La3InCu4O8 (R-3m)

La3InCu4O8 was modelled from LaCuO2 (R-3m) by replacing 25% of the La by In in an ordered pattern.

We optimised the atoms and lattice with plane-wave r2SCAN in VASP, keeping the symmetry. We then ran the hybrid HSE06 (VASP) on the result. For comparison we relaxed it with PBEsol (VASP).

Computing times, on virtual CPUs of a shared Intel Xeon server
Method | k-points | One run
r2SCAN (VASP) | 4×4×4 | 5 min on 8 CPUs
PBEsol (VASP) | 4×4×4 | 5.8 min on 2 CPUs
TM (VASP) | 4×4×4 | 21 min on 4 CPUs
revM11 (VASP) | 2×2×2 | 11 min on 4 CPUs
HSE06 (VASP) | 2×2×2 | 5.8 min on 4 CPUs
HSE06+BSE (VASP) | 4×4×4 | 25 min on 16 CPUs
One run is the wall time to compute the 16-atom cell from scratch, at fixed geometry with those k-points, plus any analysis of its bands, orbitals and charges, which differs between methods. The time of a method with +BSE in its name includes its semilocal bands and screening, but not the run whose gap it borrows.

The crystal is trigonal (R-3m). Its primitive cell in extended XYZ format, in Å:
16
Lattice="0 -4.3035 -5.6584 -3.727 2.1518 -5.6584 3.727 2.1518 -5.6584" pbc="T T T"
O 2.002 1.156 -4.63
O -2.002 1.156 -4.63
O 0 -2.312 -4.63
O 0 0 -10.293
O 0 2.312 -12.345
O 0 0 -6.682
O -2.002 -1.156 -12.345
O 2.002 -1.156 -12.345
Cu 1.863 1.076 -2.829
Cu -1.863 1.076 -2.829
Cu 0 -2.152 -2.829
Cu 0 0 -8.488
In 0 0 0
La 0 2.152 -5.658
La 1.863 -1.076 -5.658
La -1.863 -1.076 -5.658

At 0 K, r2SCAN finds a vibration that is very soft or unstable. Its r2SCAN energy of mixing from LaCuO2 and InCuO2 in the R-3m structure is +50 meV/atom.

Property | r2SCAN | HSE06 | PBEsol
Band gap (eV) | 1.94 | 3.02 | 1.50
Formation energy (eV/atom) | −2.200 | n/a | −2.017
Volume per atom (Å³) | 17.02 | n/a | 16.75

In r2SCAN the gap is nearly direct in this ordered cell; the valence edge is mainly Cu d and O p; the conduction edge is mainly In s and La d. revM11 typically makes a semiconductor's gap 4.3 eV too wide. The hybrid revM11 in the program VASP disagrees on the band gap, giving 8.41 eV. Excitons were added by the Bethe-Salpeter equation (HSE06+BSE, in VASP), on r2SCAN bands moved rigidly to the gap of HSE06. The equation's k-mesh and limited bands can put its refractive index 5% off, or 10% near the absorption edge. HSE06's gap is often 1 to 3 eV too narrow in a wide-gap crystal, and about 1 eV in a thin film, which puts the excitons too low by as much, and an index up to 15% too high. In HSE06+BSE, the mean refractive index at 589 nm is 2.35.